Relaxed structures: NbW3Ni4Ge4

Biaxial strain was applied to NbW3Ni4Ge4 in the (001) plane. Positive strain is tensile. Indices refer to the conventional cell of the ordered crystal (Pm). The atoms and the rest of the lattice relaxed, so that the only stress is the imposed one.

NbW3Ni4Ge4 (Pm), -0.75% biaxial strain in the (001) plane, relaxed in r2SCAN:
{"group": "Pm", "cell": {"a": 6.2, "b": 3.601, "c": 7.251, "beta": 90.85}, "sites": [["Ge", "1a", 0.295, 0, 0.1234], ["Ge", "1a", 0.7891, 0, 0.3763], ["Ge", "1b", 0.2045, 0.5, 0.625], ["Ge", "1b", 0.7102, 0.5, 0.8733], ["Nb", "1b", 0.984, 0.5, 0.1626], ["Ni", "1a", 0.1646, 0, 0.4273], ["Ni", "1a", 0.6609, 0, 0.0699], ["Ni", "1b", 0.342, 0.5, 0.9253], ["Ni", "1b", 0.833, 0.5, 0.5742], ["W", "1a", 0.02, 0, 0.8414], ["W", "1a", 0.5184, 0, 0.6533], ["W", "1b", 0.4781, 0.5, 0.3481]]}

NbW3Ni4Ge4 (Pm), -0.75% biaxial strain in the (001) plane, relaxed in PBEsol:
{"group": "Pm", "cell": {"a": 6.145, "b": 3.616, "c": 7.2, "beta": 90.79}, "sites": [["Ge", "1a", 0.2932, 0, 0.1217], ["Ge", "1a", 0.7888, 0, 0.3778], ["Ge", "1b", 0.2058, 0.5, 0.623], ["Ge", "1b", 0.7111, 0.5, 0.8755], ["Nb", "1b", 0.9844, 0.5, 0.1654], ["Ni", "1a", 0.1664, 0, 0.4271], ["Ni", "1a", 0.662, 0, 0.0702], ["Ni", "1b", 0.3401, 0.5, 0.9254], ["Ni", "1b", 0.8318, 0.5, 0.5744], ["W", "1a", 0.0188, 0, 0.8381], ["W", "1a", 0.5183, 0, 0.6568], ["W", "1b", 0.4792, 0.5, 0.3447]]}

NbW3Ni4Ge4 (Pm), -0.75% biaxial strain in the (001) plane, relaxed in HSE06:
{"group": "Pm", "cell": {"a": 6.238, "b": 3.557, "c": 7.257, "beta": 90.76}, "sites": [["Ge", "1a", 0.2972, 0, 0.1248], ["Ge", "1a", 0.7908, 0, 0.3749], ["Ge", "1b", 0.2023, 0.5, 0.6267], ["Ge", "1b", 0.7086, 0.5, 0.8714], ["Nb", "1b", 0.9842, 0.5, 0.1586], ["Ni", "1a", 0.1628, 0, 0.4273], ["Ni", "1a", 0.6604, 0, 0.0705], ["Ni", "1b", 0.3436, 0.5, 0.925], ["Ni", "1b", 0.8344, 0.5, 0.5739], ["W", "1a", 0.0206, 0, 0.846], ["W", "1a", 0.5172, 0, 0.6495], ["W", "1b", 0.4778, 0.5, 0.3515]]}

NbW3Ni4Ge4 (Pm), +0.75% biaxial strain in the (001) plane, relaxed in r2SCAN:
{"group": "Pm", "cell": {"a": 6.293, "b": 3.655, "c": 7.139, "beta": 91.0}, "sites": [["Ge", "1a", 0.2948, 0, 0.1217], ["Ge", "1a", 0.7899, 0, 0.3773], ["Ge", "1b", 0.2038, 0.5, 0.6238], ["Ge", "1b", 0.7098, 0.5, 0.8751], ["Nb", "1b", 0.9867, 0.5, 0.1641], ["Ni", "1a", 0.1659, 0, 0.4283], ["Ni", "1a", 0.6598, 0, 0.0688], ["Ni", "1b", 0.3427, 0.5, 0.9263], ["Ni", "1b", 0.8321, 0.5, 0.5736], ["W", "1a", 0.0176, 0, 0.8397], ["W", "1a", 0.518, 0, 0.6534], ["W", "1b", 0.479, 0.5, 0.3479]]}

NbW3Ni4Ge4 (Pm), +0.75% biaxial strain in the (001) plane, relaxed in PBEsol:
{"group": "Pm", "cell": {"a": 6.238, "b": 3.67, "c": 7.087, "beta": 90.93}, "sites": [["Ge", "1a", 0.2932, 0, 0.1197], ["Ge", "1a", 0.7899, 0, 0.3791], ["Ge", "1b", 0.2048, 0.5, 0.6215], ["Ge", "1b", 0.7105, 0.5, 0.8777], ["Nb", "1b", 0.9872, 0.5, 0.167], ["Ni", "1a", 0.168, 0, 0.4279], ["Ni", "1a", 0.6612, 0, 0.0694], ["Ni", "1b", 0.3405, 0.5, 0.9261], ["Ni", "1b", 0.8306, 0.5, 0.574], ["W", "1a", 0.0162, 0, 0.8363], ["W", "1a", 0.5177, 0, 0.657], ["W", "1b", 0.4803, 0.5, 0.3443]]}

NbW3Ni4Ge4 (Pm), +0.75% biaxial strain in the (001) plane, relaxed in HSE06:
{"group": "Pm", "cell": {"a": 6.333, "b": 3.611, "c": 7.146, "beta": 90.9}, "sites": [["Ge", "1a", 0.2968, 0, 0.1236], ["Ge", "1a", 0.7915, 0, 0.3756], ["Ge", "1b", 0.2018, 0.5, 0.6259], ["Ge", "1b", 0.7083, 0.5, 0.8728], ["Nb", "1b", 0.9864, 0.5, 0.1595], ["Ni", "1a", 0.1637, 0, 0.4287], ["Ni", "1a", 0.6594, 0, 0.069], ["Ni", "1b", 0.3442, 0.5, 0.9263], ["Ni", "1b", 0.8338, 0.5, 0.5729], ["W", "1a", 0.0185, 0, 0.8447], ["W", "1a", 0.5169, 0, 0.6493], ["W", "1b", 0.4787, 0.5, 0.3517]]}

NbW3Ni4Ge4 (Pm), +1.5% biaxial strain in the (001) plane, relaxed in r2SCAN:
{"group": "Pm", "cell": {"a": 6.34, "b": 3.682, "c": 7.085, "beta": 91.12}, "sites": [["Ge", "1a", 0.2945, 0, 0.1208], ["Ge", "1a", 0.7904, 0, 0.3777], ["Ge", "1b", 0.2033, 0.5, 0.6234], ["Ge", "1b", 0.7098, 0.5, 0.876], ["Nb", "1b", 0.9881, 0.5, 0.1649], ["Ni", "1a", 0.1667, 0, 0.4289], ["Ni", "1a", 0.6591, 0, 0.0681], ["Ni", "1b", 0.3432, 0.5, 0.927], ["Ni", "1b", 0.8315, 0.5, 0.5732], ["W", "1a", 0.0161, 0, 0.8388], ["W", "1a", 0.5181, 0, 0.6533], ["W", "1b", 0.4791, 0.5, 0.348]]}

NbW3Ni4Ge4 (Pm), +1.5% biaxial strain in the (001) plane, relaxed in PBEsol:
{"group": "Pm", "cell": {"a": 6.284, "b": 3.698, "c": 7.034, "beta": 91.03}, "sites": [["Ge", "1a", 0.2931, 0, 0.1186], ["Ge", "1a", 0.7905, 0, 0.3797], ["Ge", "1b", 0.2042, 0.5, 0.6208], ["Ge", "1b", 0.7103, 0.5, 0.8788], ["Nb", "1b", 0.9886, 0.5, 0.168], ["Ni", "1a", 0.1689, 0, 0.4284], ["Ni", "1a", 0.6607, 0, 0.0688], ["Ni", "1b", 0.3408, 0.5, 0.9267], ["Ni", "1b", 0.8298, 0.5, 0.5737], ["W", "1a", 0.0148, 0, 0.8352], ["W", "1a", 0.5177, 0, 0.6572], ["W", "1b", 0.4806, 0.5, 0.3441]]}

NbW3Ni4Ge4 (Pm), +1.5% biaxial strain in the (001) plane, relaxed in HSE06:
{"group": "Pm", "cell": {"a": 6.38, "b": 3.638, "c": 7.093, "beta": 90.99}, "sites": [["Ge", "1a", 0.2966, 0, 0.123], ["Ge", "1a", 0.7918, 0, 0.3759], ["Ge", "1b", 0.2014, 0.5, 0.6256], ["Ge", "1b", 0.7083, 0.5, 0.8734], ["Nb", "1b", 0.9876, 0.5, 0.16], ["Ni", "1a", 0.1642, 0, 0.4295], ["Ni", "1a", 0.6587, 0, 0.0681], ["Ni", "1b", 0.3448, 0.5, 0.9271], ["Ni", "1b", 0.8334, 0.5, 0.5723], ["W", "1a", 0.0174, 0, 0.8441], ["W", "1a", 0.517, 0, 0.6491], ["W", "1b", 0.4789, 0.5, 0.3519]]}

NbW3Ni4Ge4 (Pm), +1.5% biaxial strain in the (001) plane, other dimensions held, relaxed in r2SCAN:
{"group": "Pm", "cell": {"a": 6.34, "b": 3.682, "c": 7.194, "beta": 90.94}, "sites": [["Ge", "1a", 0.2955, 0, 0.1225], ["Ge", "1a", 0.7902, 0, 0.3763], ["Ge", "1b", 0.203, 0.5, 0.6248], ["Ge", "1b", 0.7095, 0.5, 0.8741], ["Nb", "1b", 0.9867, 0.5, 0.1626], ["Ni", "1a", 0.1661, 0, 0.4287], ["Ni", "1a", 0.6602, 0, 0.0683], ["Ni", "1b", 0.3426, 0.5, 0.9265], ["Ni", "1b", 0.8316, 0.5, 0.5732], ["W", "1a", 0.0182, 0, 0.8416], ["W", "1a", 0.518, 0, 0.6508], ["W", "1b", 0.4784, 0.5, 0.3506]]}

NbW3Ni4Ge4 (Pm), +1.5% biaxial strain in the (001) plane, other dimensions held, relaxed in PBEsol:
{"group": "Pm", "cell": {"a": 6.284, "b": 3.698, "c": 7.143, "beta": 90.87}, "sites": [["Ge", "1a", 0.2939, 0, 0.1203], ["Ge", "1a", 0.7903, 0, 0.3783], ["Ge", "1b", 0.2039, 0.5, 0.6224], ["Ge", "1b", 0.7102, 0.5, 0.8769], ["Nb", "1b", 0.9872, 0.5, 0.1658], ["Ni", "1a", 0.1684, 0, 0.4282], ["Ni", "1a", 0.6615, 0, 0.069], ["Ni", "1b", 0.3404, 0.5, 0.9262], ["Ni", "1b", 0.83, 0.5, 0.5737], ["W", "1a", 0.0166, 0, 0.8378], ["W", "1a", 0.5178, 0, 0.6547], ["W", "1b", 0.4798, 0.5, 0.3468]]}

NbW3Ni4Ge4 (Pm), +1.5% biaxial strain in the (001) plane, other dimensions held, relaxed in HSE06:
{"group": "Pm", "cell": {"a": 6.38, "b": 3.638, "c": 7.2, "beta": 90.85}, "sites": [["Ge", "1a", 0.2975, 0, 0.1247], ["Ge", "1a", 0.7914, 0, 0.3744], ["Ge", "1b", 0.2011, 0.5, 0.6272], ["Ge", "1b", 0.7084, 0.5, 0.8714], ["Nb", "1b", 0.9863, 0.5, 0.1577], ["Ni", "1a", 0.1634, 0, 0.4294], ["Ni", "1a", 0.6596, 0, 0.068], ["Ni", "1b", 0.3446, 0.5, 0.9269], ["Ni", "1b", 0.8335, 0.5, 0.572], ["W", "1a", 0.0195, 0, 0.8471], ["W", "1a", 0.5169, 0, 0.6467], ["W", "1b", 0.4779, 0.5, 0.3545]]}
